Computed properties of GaAl4P5 (Imm2)

This crystal was built from GaAl4N5 (Imm2; itself made from AlN by substitution) by replacing N by P.

Method
VASP relaxed the cell in PBEsol, with PBE PAW potentials (Al, P, Ga_d), a 520 eV cutoff, Gaussian smearing of 0.02 eV. That geometry also served for the hybrid HSE06@PBE (GPAW). A copy was also relaxed with the machine-learned potential MACE-MPA-0+D3(BJ).

Computing times, on virtual CPUs of a shared server
Method | k-points | One run
PBEsol (VASP) | 6×6×6 | not given
HSE06@PBE (GPAW) | 4×4×4 | 16 min on 4 CPUs
MACE-MPA-0+D3(BJ) | n/a | under 1 s on 1 CPU
One run is the wall time to compute the 10-atom cell from scratch, at fixed geometry with those k-points, plus any analysis of its bands, orbitals and charges, which differs between methods.

The formation energy's elemental references include orthorhombic P.

Structure
The crystal is orthorhombic (Imm2). Its primitive cell in JSON:
{"lattice_angstrom": [[-1.9335, 9.6617, 2.7308], [1.9335, -9.6617, 2.7308], [1.9335, 9.6617, -2.7308]], "species": ["P", "P", "P", "P", "P", "Al", "Al", "Al", "Al", "Ga"], "fractional": [[0.8497, 0.75, 0.0997], [0.4503, 0.7503, 0.7], [0.0503, 0.7503, 0.3], [0.6504, 0.75, 0.9003], [0.2489, 0.7489, 0.5], [0.5998, 0.0, 0.5998], [0.1999, 0.0001, 0.1998], [0.8003, 0.0001, 0.8002], [0.4002, 0.0, 0.4002], [0.0002, 0.0002, 0.0]]}

Stability
At 0 K, MACE-MPA-0+D3(BJ) finds no imaginary vibration at the zone centre.

Properties
Property | Method and value
Band gap (eV) | PBEsol gives 1.45, HSE06@PBE gives 2.28
Formation energy (eV/atom) | PBEsol gives −0.538, MACE-MPA-0+D3(BJ) gives −0.548
Volume per atom (Å³) | PBEsol gives 20.41, MACE-MPA-0+D3(BJ) gives 20.17
Bulk modulus (GPa) | MACE-MPA-0+D3(BJ) gives 98

In PBEsol the gap is nearly direct; the valence edge is mainly P p; the conduction edge is mainly P s and Al p.